Relaxed structures: Bi3TeSe2

The amount of Cl in Bi3TeSe2 was varied, by putting it in place of one Se atom (site 1 of 4) in cells of 36 and 12 atoms. In each cell the atoms and the lattice relaxed.

Bi3TeSe2 (P3m1), relaxed in r2SCAN+D3(BJ) (VASP):
{"group": "P3m1", "cell": {"a": 4.28, "c": 23.775}, "sites": [["Bi", "1a", 0, 0, 0.1311], ["Bi", "1a", 0, 0, 0.8759], ["Bi", "1b", "1/3", "2/3", 0.2867], ["Bi", "1b", "1/3", "2/3", 0.5288], ["Bi", "1c", "2/3", "1/3", 0.4562], ["Bi", "1c", "2/3", "1/3", 0.7206], ["Se", "1a", 0, 0, 0.3503], ["Se", "1b", "1/3", "2/3", 0.7983], ["Se", "1c", "2/3", "1/3", 0.2108], ["Se", "1c", "2/3", "1/3", 0.9381], ["Te", "1a", 0, 0, 0.6458], ["Te", "1b", "1/3", "2/3", 0.0574]]}

Cl substituting for Se (site 1 of 4) in Bi3TeSe2 (P3m1), 8.33% Cl, relaxed in rev-vdW-DF2 (VASP):
{"group": "P31m", "cell": {"a": 7.512, "c": 23.275}, "sites": [["Bi", "1a", 0, 0, 0.124], ["Bi", "1a", 0, 0, 0.8781], ["Bi", "2b", "1/3", "2/3", 0.1281], ["Bi", "2b", "1/3", "2/3", 0.8781], ["Bi", "3c", 0, 0.3346, 0.5304], ["Bi", "3c", 0, 0.3504, 0.2858], ["Bi", "3c", 0, 0.6666, 0.456], ["Bi", "3c", 0, 0.6667, 0.7203], ["Cl", "1a", 0, 0, 0.3485], ["Se", "2b", "1/3", "2/3", 0.3537], ["Se", "3c", 0, 0.3335, 0.8001], ["Se", "3c", 0, 0.6593, 0.2122], ["Se", "3c", 0, 0.6668, 0.9429], ["Te", "1a", 0, 0, 0.6439], ["Te", "2b", "1/3", "2/3", 0.6436], ["Te", "3c", 0, 0.3339, 0.0519]]}

Cl substituting for Se (site 1 of 4) in Bi3TeSe2 (P3m1), 25% Cl, relaxed in rev-vdW-DF2 (VASP):
12
Lattice="4.4052 0 0 -2.2026 -3.815 0 0 0 -22.767" pbc="T T T"
Se 2.203 -1.272 -21.508
Bi 0 0 -20.038
Se 0 -2.543 -18.267
Bi 2.203 -1.272 -16.446
Te 0 0 -14.705
Bi 0 -2.543 -12.1
Bi 2.203 -1.272 -10.418
Cl 0 0 -7.87
Bi 0 -2.543 -6.34
Se 2.203 -1.272 -4.894
Bi 0 0 -2.837
Te 0 -2.543 -1.178

Cl substituting for Se (site 1 of 4) in Bi3TeSe2 (P3m1), 25% Cl, relaxed in r2SCAN+D3(BJ) (VASP):
12
Lattice="4.3709 0 0 -2.1854 -3.7853 0 0 0 -23.0848" pbc="T T T"
Se 2.185 -1.262 -21.702
Bi 0 0 -20.266
Se 0 -2.524 -18.484
Bi 2.185 -1.262 -16.674
Te 0 0 -14.945
Bi 0 -2.524 -12.241
Bi 2.185 -1.262 -10.569
Cl 0 0 -7.926
Bi 0 -2.524 -6.439
Se 2.185 -1.262 -4.994
Bi 0 0 -2.953
Te 0 -2.524 -1.317
